Relaxed structures: YZr11

In YZr11, one Y atom in 4 was replaced by Dy or Hf. All runs used one cell of 48 atoms, in which the atoms and the lattice relaxed.

YZr11 (P6/mmm), relaxed in PBEsol:
{"group": "P6/mmm", "cell": {"a": 10.07, "c": 3.135}, "sites": [["Y", "1a", 0, 0, 0], ["Zr", "2c", "1/3", "2/3", 0], ["Zr", "3f", 0, 0.5, 0], ["Zr", "6m", 0.1749, 0.3498, 0.5]]}

YZr11 (P6/mmm), relaxed in HSE06:
{"group": "P6/mmm", "cell": {"a": 10.234, "c": 3.195}, "sites": [["Y", "1a", 0, 0, 0], ["Zr", "2c", "1/3", "2/3", 0], ["Zr", "3f", 0, 0.5, 0], ["Zr", "6m", 0.1771, 0.3541, 0.5]]}

YZr11 (P6/mmm), relaxed in HSE12:
{"group": "P6/mmm", "cell": {"a": 10.261, "c": 3.195}, "sites": [["Y", "1a", 0, 0, 0], ["Zr", "2c", "1/3", "2/3", 0], ["Zr", "3f", 0, 0.5, 0], ["Zr", "6m", 0.1774, 0.3549, 0.5]]}

Dy substituting for Y in YZr11 (P6/mmm), 1 in 4, spin-polarized, relaxed in PBEsol:
{"group": "P6/mmm", "cell": {"a": 10.071, "c": 12.521}, "sites": [["Dy", "1a", 0, 0, 0], ["Y", "1b", 0, 0, 0.5], ["Y", "2e", 0, 0, 0.2484], ["Zr", "2c", "1/3", "2/3", 0], ["Zr", "2d", "1/3", "2/3", 0.5], ["Zr", "3f", 0, 0.5, 0], ["Zr", "3g", 0, 0.5, 0.5], ["Zr", "4h", "1/3", "2/3", 0.2501], ["Zr", "6i", 0, 0.5, 0.2499], ["Zr", "12o", 0.1748, 0.3496, 0.1251], ["Zr", "12o", 0.1749, 0.3498, 0.3749]]}

Dy substituting for Y in YZr11 (P6/mmm), 1 in 4, spin-polarized, relaxed in r2SCAN:
{"group": "P6/mmm", "cell": {"a": 10.228, "c": 12.742}, "sites": [["Dy", "1a", 0, 0, 0], ["Y", "1b", 0, 0, 0.5], ["Y", "2e", 0, 0, 0.249], ["Zr", "2c", "1/3", "2/3", 0], ["Zr", "2d", "1/3", "2/3", 0.5], ["Zr", "3f", 0, 0.5, 0], ["Zr", "3g", 0, 0.5, 0.5], ["Zr", "4h", "1/3", "2/3", 0.2499], ["Zr", "6i", 0, 0.5, 0.25], ["Zr", "12o", 0.1758, 0.3517, 0.1251], ["Zr", "12o", 0.176, 0.3519, 0.3749]]}

Hf substituting for Y in YZr11 (P6/mmm), 1 in 4, relaxed in PBEsol:
{"group": "P6/mmm", "cell": {"a": 10.039, "c": 12.507}, "sites": [["Hf", "1a", 0, 0, 0], ["Y", "1b", 0, 0, 0.5], ["Y", "2e", 0, 0, 0.2478], ["Zr", "2c", "1/3", "2/3", 0], ["Zr", "2d", "1/3", "2/3", 0.5], ["Zr", "3f", 0, 0.5, 0], ["Zr", "3g", 0, 0.5, 0.5], ["Zr", "4h", "1/3", "2/3", 0.2486], ["Zr", "6i", 0, 0.5, 0.2492], ["Zr", "12o", 0.1721, 0.3441, 0.1227], ["Zr", "12o", 0.1748, 0.3496, 0.3744]]}

Hf substituting for Y in YZr11 (P6/mmm), 1 in 4, relaxed in r2SCAN:
{"group": "P6/mmm", "cell": {"a": 10.193, "c": 12.714}, "sites": [["Hf", "1a", 0, 0, 0], ["Y", "1b", 0, 0, 0.5], ["Y", "2e", 0, 0, 0.248], ["Zr", "2c", "1/3", "2/3", 0], ["Zr", "2d", "1/3", "2/3", 0.5], ["Zr", "3f", 0, 0.5, 0], ["Zr", "3g", 0, 0.5, 0.5], ["Zr", "4h", "1/3", "2/3", 0.2483], ["Zr", "6i", 0, 0.5, 0.2489], ["Zr", "12o", 0.1727, 0.3455, 0.1226], ["Zr", "12o", 0.1759, 0.3518, 0.3743]]}

Hf substituting for Y in YZr11 (P6/mmm), 1 in 4, relaxed in HSE06:
{"group": "P6/mmm", "cell": {"a": 10.201, "c": 12.729}, "sites": [["Hf", "1a", 0, 0, 0], ["Y", "1b", 0, 0, 0.5], ["Y", "2e", 0, 0, 0.2483], ["Zr", "2c", "1/3", "2/3", 0], ["Zr", "2d", "1/3", "2/3", 0.5], ["Zr", "3f", 0, 0.5, 0], ["Zr", "3g", 0, 0.5, 0.5], ["Zr", "4h", "1/3", "2/3", 0.2484], ["Zr", "6i", 0, 0.5, 0.2488], ["Zr", "12o", 0.1737, 0.3475, 0.1228], ["Zr", "12o", 0.1769, 0.3539, 0.3743]]}

Hf substituting for Y in YZr11 (P6/mmm), 1 in 4, relaxed in HSE12:
{"group": "P6/mmm", "cell": {"a": 10.227, "c": 12.727}, "sites": [["Hf", "1a", 0, 0, 0], ["Y", "1b", 0, 0, 0.5], ["Y", "2e", 0, 0, 0.2485], ["Zr", "2c", "1/3", "2/3", 0], ["Zr", "2d", "1/3", "2/3", 0.5], ["Zr", "3f", 0, 0.5, 0], ["Zr", "3g", 0, 0.5, 0.5], ["Zr", "4h", "1/3", "2/3", 0.2484], ["Zr", "6i", 0, 0.5, 0.2486], ["Zr", "12o", 0.174, 0.348, 0.1229], ["Zr", "12o", 0.1773, 0.3545, 0.3744]]}
